Relaxed structures: Rb2PdF6

Biaxial strain was applied to Rb2PdF6 in the (001) plane. Positive strain is tensile. The atoms and the rest of the lattice relaxed, so that the only stress is the imposed one.

Rb2PdF6 (Fm-3m), relaxed in PBEsol (Quantum ESPRESSO):
{"group": "Fm-3m", "cell": {"a": 8.559}, "sites": [["F", "24e", 0, 0, 0.225], ["Pd", "4a", 0, 0, 0], ["Rb", "8c", 0.25, 0.25, 0.25]]}

Rb2PdF6 (Fm-3m), relaxed in rev-vdW-DF2 (CP2K):
{"group": "Fm-3m", "cell": {"a": 8.589}, "sites": [["F", "24e", 0, 0, 0.2266], ["Pd", "4a", 0, 0, 0], ["Rb", "8c", 0.25, 0.25, 0.25]]}

Rb2PdF6 (Fm-3m), -1% biaxial strain in the (001) plane, relaxed in PBEsol (Quantum ESPRESSO):
{"group": "I4/mmm", "cell": {"a": 5.992, "c": 8.632}, "sites": [["F", "4e", 0, 0, 0.2232], ["F", "8h", 0.2272, 0.2272, 0], ["Pd", "2a", 0, 0, 0], ["Rb", "4d", 0, 0.5, 0.25]]}

Rb2PdF6 (Fm-3m), -2% biaxial strain in the (001) plane, relaxed in PBEsol (Quantum ESPRESSO):
{"group": "I4/mmm", "cell": {"a": 5.931, "c": 8.701}, "sites": [["F", "4e", 0, 0, 0.2214], ["F", "8h", 0.2294, 0.2294, 0], ["Pd", "2a", 0, 0, 0], ["Rb", "4d", 0, 0.5, 0.25]]}

Rb2PdF6 (Fm-3m), -2% biaxial strain in the (001) plane, relaxed in rev-vdW-DF2 (CP2K):
{"group": "I4/mmm", "cell": {"a": 5.955, "c": 8.716}, "sites": [["F", "4e", 0, 0, 0.2235], ["F", "8h", 0.2311, 0.2311, 0], ["Pd", "2a", 0, 0, 0], ["Rb", "4d", 0, 0.5, 0.25]]}

Rb2PdF6 (Fm-3m), -3% biaxial strain in the (001) plane, relaxed in PBEsol (Quantum ESPRESSO):
{"group": "I4/mmm", "cell": {"a": 5.871, "c": 8.773}, "sites": [["F", "4e", 0, 0, 0.2196], ["F", "8h", 0.2317, 0.2317, 0], ["Pd", "2a", 0, 0, 0], ["Rb", "4d", 0, 0.5, 0.25]]}

Rb2PdF6 (Fm-3m), -3% biaxial strain in the (001) plane, relaxed in rev-vdW-DF2 (CP2K):
{"group": "I4/mmm", "cell": {"a": 5.894, "c": 8.791}, "sites": [["F", "4e", 0, 0, 0.2216], ["F", "8h", 0.2332, 0.2332, 0], ["Pd", "2a", 0, 0, 0], ["Rb", "4d", 0, 0.5, 0.25]]}

Rb2PdF6 (Fm-3m), -3% biaxial strain in the (001) plane, other dimensions held, relaxed in PBEsol (Quantum ESPRESSO):
{"group": "I4/mmm", "cell": {"a": 5.871, "c": 8.559}, "sites": [["F", "4e", 0, 0, 0.2249], ["F", "8h", 0.2316, 0.2316, 0], ["Pd", "2a", 0, 0, 0], ["Rb", "4d", 0, 0.5, 0.25]]}

Rb2PdF6 (Fm-3m), -3% biaxial strain in the (001) plane, other dimensions held, relaxed in rev-vdW-DF2 (CP2K):
{"group": "I4/mmm", "cell": {"a": 5.894, "c": 8.593}, "sites": [["F", "4e", 0, 0, 0.2265], ["F", "8h", 0.2332, 0.2332, 0], ["Pd", "2a", 0, 0, 0], ["Rb", "4d", 0, 0.5, 0.25]]}
